Relaxed structures: Hf2Si2PI

One point defect at a time was put into Hf2Si2PI: P vacancy; I vacancy; Hf vacancy (next to 4 P and 4 Si). The perfect cell has 24 atoms. Its lattice was held, and the atoms relaxed.

A neutral P vacancy in Hf2Si2PI (P4mm), 24-atom cell, relaxed in PBE:
{"group": "I4mm", "cell": {"a": 7.165, "c": 18.735}, "sites": [["Hf", "2a", 0, 0, 0.3947], ["Hf", "2a", 0, 0, 0.8971], ["Hf", "4b", 0, 0.5, 0.3961], ["Hf", "8c", 0.2431, 0.2431, 0.62], ["I", "8c", 0.2492, 0.2492, 0.3096], ["P", "2a", 0, 0, 0.6572], ["P", "4b", 0, 0.5, 0.1656], ["Si", "8d", 0, 0.249, 0.0065], ["Si", "8d", 0, 0.2501, 0.5045]]}

A neutral I vacancy in Hf2Si2PI (P4mm), 24-atom cell, relaxed in PBE:
{"group": "I4mm", "cell": {"a": 7.165, "c": 18.735}, "sites": [["Hf", "2a", 0, 0, 0.3713], ["Hf", "2a", 0, 0, 0.8716], ["Hf", "4b", 0, 0.5, 0.3713], ["Hf", "8c", 0.2434, 0.2434, 0.6448], ["I", "2a", 0, 0, 0.0634], ["I", "4b", 0, 0.5, 0.0585], ["P", "8c", 0.2493, 0.2493, 0.4151], ["Si", "8d", 0, 0.2502, 0.755], ["Si", "8d", 0, 0.2502, 0.2535]]}

A neutral Hf vacancy (next to 4 P and 4 Si) in Hf2Si2PI (P4mm), 24-atom cell, relaxed in PBE:
{"group": "I4mm", "cell": {"a": 7.165, "c": 18.735}, "sites": [["Hf", "2a", 0, 0, 0.8733], ["Hf", "4b", 0, 0.5, 0.3741], ["Hf", "8c", 0.2489, 0.2489, 0.1472], ["I", "2a", 0, 0, 0.0593], ["I", "2a", 0, 0, 0.5584], ["I", "4b", 0, 0.5, 0.0604], ["P", "8c", 0.247, 0.247, 0.4063], ["Si", "8d", 0, 0.2462, 0.2584], ["Si", "8d", 0, 0.2505, 0.7555]]}
